Relaxed structures: NbCrN

In NbCrN, one Cr atom in 8 was replaced by Co, In or W. All runs used one cell of 24 atoms, in which the atoms and the lattice relaxed.

Co substituting for Cr in NbCrN (P4/nmm), 1 in 8, spin-polarized, relaxed in r2SCAN (doubtful):
{"group": "I4mm", "cell": {"a": 6.048, "c": 14.833}, "sites": [["Co", "2a", 0, 0, 0.0456], ["Cr", "2a", 0, 0, 0.5427], ["Cr", "4b", 0, 0.5, 0.0447], ["Cr", "8c", 0.2477, 0.2477, 0.4557], ["N", "2a", 0, 0, 0.1851], ["N", "2a", 0, 0, 0.6821], ["N", "4b", 0, 0.5, 0.1818], ["N", "8c", 0.2492, 0.2492, 0.8179], ["Nb", "2a", 0, 0, 0.3375], ["Nb", "2a", 0, 0, 0.8391], ["Nb", "4b", 0, 0.5, 0.3371], ["Nb", "8c", 0.2489, 0.2489, 0.1616]]}

Co substituting for Cr in NbCrN (P4/nmm), 1 in 8, spin-polarized, relaxed in PBEsol:
{"group": "I4mm", "cell": {"a": 6.003, "c": 14.504}, "sites": [["Co", "2a", 0, 0, 0.0453], ["Cr", "2a", 0, 0, 0.5424], ["Cr", "4b", 0, 0.5, 0.0421], ["Cr", "8c", 0.2472, 0.2472, 0.4569], ["N", "2a", 0, 0, 0.1813], ["N", "2a", 0, 0, 0.682], ["N", "4b", 0, 0.5, 0.1796], ["N", "8c", 0.2496, 0.2496, 0.8195], ["Nb", "2a", 0, 0, 0.3362], ["Nb", "2a", 0, 0, 0.8392], ["Nb", "4b", 0, 0.5, 0.3366], ["Nb", "8c", 0.2499, 0.2499, 0.1628]]}

Co substituting for Cr in NbCrN (P4/nmm), 1 in 8, spin-polarized, relaxed in r2SCAN+rVV10 (doubtful):
{"group": "I4mm", "cell": {"a": 6.036, "c": 14.777}, "sites": [["Co", "2a", 0, 0, 0.0454], ["Cr", "2a", 0, 0, 0.5427], ["Cr", "4b", 0, 0.5, 0.0445], ["Cr", "8c", 0.2478, 0.2478, 0.4558], ["N", "2a", 0, 0, 0.185], ["N", "2a", 0, 0, 0.6822], ["N", "4b", 0, 0.5, 0.1819], ["N", "8c", 0.2492, 0.2492, 0.8178], ["Nb", "2a", 0, 0, 0.3376], ["Nb", "2a", 0, 0, 0.8391], ["Nb", "4b", 0, 0.5, 0.3372], ["Nb", "8c", 0.249, 0.249, 0.1616]]}

In substituting for Cr in NbCrN (P4/nmm), 1 in 8, relaxed in r2SCAN:
{"group": "I4mm", "cell": {"a": 6.063, "c": 14.935}, "sites": [["Cr", "2a", 0, 0, 0.5452], ["Cr", "4b", 0, 0.5, 0.0439], ["Cr", "8c", 0.2351, 0.2351, 0.454], ["In", "2a", 0, 0, 0.0326], ["N", "2a", 0, 0, 0.1906], ["N", "2a", 0, 0, 0.685], ["N", "4b", 0, 0.5, 0.1818], ["N", "8c", 0.2493, 0.2493, 0.8185], ["Nb", "2a", 0, 0, 0.3368], ["Nb", "2a", 0, 0, 0.8389], ["Nb", "4b", 0, 0.5, 0.3387], ["Nb", "8c", 0.2471, 0.2471, 0.663]]}

In substituting for Cr in NbCrN (P4/nmm), 1 in 8, relaxed in PBEsol:
{"group": "I4mm", "cell": {"a": 6.045, "c": 14.755}, "sites": [["Cr", "2a", 0, 0, 0.5458], ["Cr", "4b", 0, 0.5, 0.0439], ["Cr", "8c", 0.2343, 0.2343, 0.4541], ["In", "2a", 0, 0, 0.0325], ["N", "2a", 0, 0, 0.1903], ["N", "2a", 0, 0, 0.6845], ["N", "4b", 0, 0.5, 0.1805], ["N", "8c", 0.2496, 0.2496, 0.8195], ["Nb", "2a", 0, 0, 0.3353], ["Nb", "2a", 0, 0, 0.8368], ["Nb", "4b", 0, 0.5, 0.3361], ["Nb", "8c", 0.2474, 0.2474, 0.6649]]}

In substituting for Cr in NbCrN (P4/nmm), 1 in 8, relaxed in r2SCAN+rVV10:
{"group": "I4mm", "cell": {"a": 6.053, "c": 14.887}, "sites": [["Cr", "2a", 0, 0, 0.5453], ["Cr", "4b", 0, 0.5, 0.0438], ["Cr", "8c", 0.2353, 0.2353, 0.4541], ["In", "2a", 0, 0, 0.0327], ["N", "2a", 0, 0, 0.1905], ["N", "2a", 0, 0, 0.6853], ["N", "4b", 0, 0.5, 0.1819], ["N", "8c", 0.2493, 0.2493, 0.8184], ["Nb", "2a", 0, 0, 0.3368], ["Nb", "2a", 0, 0, 0.8389], ["Nb", "4b", 0, 0.5, 0.3384], ["Nb", "8c", 0.2471, 0.2471, 0.6631]]}

In substituting for Cr in NbCrN (P4/nmm), 1 in 8, relaxed in HSE06:
{"group": "I4mm", "cell": {"a": 6.021, "c": 14.855}, "sites": [["Cr", "2a", 0, 0, 0.5449], ["Cr", "4b", 0, 0.5, 0.0427], ["Cr", "8c", 0.2362, 0.2362, 0.4543], ["In", "2a", 0, 0, 0.0328], ["N", "2a", 0, 0, 0.1906], ["N", "2a", 0, 0, 0.6856], ["N", "4b", 0, 0.5, 0.1822], ["N", "8c", 0.2498, 0.2498, 0.8177], ["Nb", "2a", 0, 0, 0.3379], ["Nb", "2a", 0, 0, 0.8393], ["Nb", "4b", 0, 0.5, 0.3392], ["Nb", "8c", 0.2465, 0.2465, 0.6632]]}

W substituting for Cr in NbCrN (P4/nmm), 1 in 8, relaxed in r2SCAN:
{"group": "I4mm", "cell": {"a": 6.039, "c": 14.849}, "sites": [["Cr", "2a", 0, 0, 0.5433], ["Cr", "4b", 0, 0.5, 0.0431], ["Cr", "8c", 0.2455, 0.2455, 0.4556], ["N", "2a", 0, 0, 0.1851], ["N", "2a", 0, 0, 0.6809], ["N", "4b", 0, 0.5, 0.1815], ["N", "8c", 0.2495, 0.2495, 0.8186], ["Nb", "2a", 0, 0, 0.3383], ["Nb", "2a", 0, 0, 0.8386], ["Nb", "4b", 0, 0.5, 0.3386], ["Nb", "8c", 0.2481, 0.2481, 0.6623], ["W", "2a", 0, 0, 0.0413]]}

W substituting for Cr in NbCrN (P4/nmm), 1 in 8, relaxed in PBEsol:
{"group": "I4mm", "cell": {"a": 6.018, "c": 14.686}, "sites": [["Cr", "2a", 0, 0, 0.5435], ["Cr", "4b", 0, 0.5, 0.0433], ["Cr", "8c", 0.2452, 0.2452, 0.4554], ["N", "2a", 0, 0, 0.185], ["N", "2a", 0, 0, 0.6801], ["N", "4b", 0, 0.5, 0.1807], ["N", "8c", 0.2497, 0.2497, 0.8193], ["Nb", "2a", 0, 0, 0.3367], ["Nb", "2a", 0, 0, 0.8368], ["Nb", "4b", 0, 0.5, 0.3368], ["Nb", "8c", 0.248, 0.248, 0.6641], ["W", "2a", 0, 0, 0.0414]]}

W substituting for Cr in NbCrN (P4/nmm), 1 in 8, relaxed in r2SCAN+rVV10:
{"group": "I4mm", "cell": {"a": 6.03, "c": 14.805}, "sites": [["Cr", "2a", 0, 0, 0.5434], ["Cr", "4b", 0, 0.5, 0.043], ["Cr", "8c", 0.2455, 0.2455, 0.4556], ["N", "2a", 0, 0, 0.1853], ["N", "2a", 0, 0, 0.6812], ["N", "4b", 0, 0.5, 0.1816], ["N", "8c", 0.2496, 0.2496, 0.8184], ["Nb", "2a", 0, 0, 0.3383], ["Nb", "2a", 0, 0, 0.8385], ["Nb", "4b", 0, 0.5, 0.3385], ["Nb", "8c", 0.2481, 0.2481, 0.6624], ["W", "2a", 0, 0, 0.0412]]}

W substituting for Cr in NbCrN (P4/nmm), 1 in 8, relaxed in HSE06:
{"group": "I4mm", "cell": {"a": 5.995, "c": 14.784}, "sites": [["Cr", "2a", 0, 0, 0.5435], ["Cr", "4b", 0, 0.5, 0.0427], ["Cr", "8c", 0.2452, 0.2452, 0.4559], ["N", "2a", 0, 0, 0.1846], ["N", "2a", 0, 0, 0.6821], ["N", "4b", 0, 0.5, 0.1821], ["N", "8c", 0.2498, 0.2498, 0.8179], ["Nb", "2a", 0, 0, 0.3389], ["Nb", "2a", 0, 0, 0.8389], ["Nb", "4b", 0, 0.5, 0.3387], ["Nb", "8c", 0.2475, 0.2475, 0.6624], ["W", "2a", 0, 0, 0.0405]]}
